Au9CuNi2 (Cmmm)

Au9CuNi2 was modelled from Au3Cu (Pmmm) by replacing 66.7% of the Cu by Ag in an ordered pattern, then replacing Ag by Ni.

How was it computed?
r2SCAN: meta-GGA DFT (our DFT code), gave the structure
HSE06: hybrid DFT (our DFT code), at the r2SCAN geometry
PBEsol: plane-wave DFT (our DFT code), relaxed for itself

Computing times, on virtual CPUs of a shared AMD EPYC server
Method | k-points | One run
r2SCAN (our DFT code) | 9×9×4 | 1.9 min on 2 CPUs
r2SCAN (VASP) | 9×9×4 | not given
PBEsol (our DFT code) | 9×9×4 | 1.9 min on 1 CPU
r2SCAN+rVV10 (our DFT code) | 9×9×4 | 74 s on 2 CPUs
HSE06 (our DFT code) | 9×9×4 | 89 s on 16 CPUs
One run is the wall time to compute the 12-atom cell from scratch, at fixed geometry with those k-points, plus any analysis of its bands, orbitals and charges, which differs between methods.

The properties listed below are for a state with no moment on Ni. HSE06 tends to make a metal's bands too wide and its moments too large, so a GGA is often nearer to measurement. The density of states is a broadened average over interpolated bands, and can be 20% or more from the value at the Fermi level itself.

What does the calculation predict?
Formation energy (eV/atom): r2SCAN gives 0.023, PBEsol gives 0.010
Volume per atom (Å³): r2SCAN gives 15.83, PBEsol gives 15.42
Bulk modulus (GPa): PBEsol gives 180
Density of states within 0.4 eV of E_F (states/eV per atom): r2SCAN gives 0.52, HSE06 gives 0.31, PBEsol gives 0.56
Shear modulus (GPa): PBEsol gives 36
Debye temperature from elasticity (K): PBEsol gives 193
Highest phonon at Γ (cm⁻¹): PBEsol gives 215

It has no band gap in r2SCAN. It has none in HSE06 either. The machine-learned potential SevenNet-l3i5 has no result, as it relaxes the crystal to another structure.

What is known of its stability?
At 0 K, PBEsol finds no imaginary vibration at the zone centre. In r2SCAN it is unstable against its elements.

Where are the atoms?
The crystal is orthorhombic, Cmmm (No. 65), with a = 4.101 Å, b = 12.228 Å, c = 7.577 Å. Its sites are Ni 4i (0, 0.3310, 0); Cu 2a (0, 0, 0); Au 4j (0, 0.3339, 1/2), 2d (0, 0, 1/2), 8n (0, 0.1670, 0.223), 4l (0, 1/2, 0.221).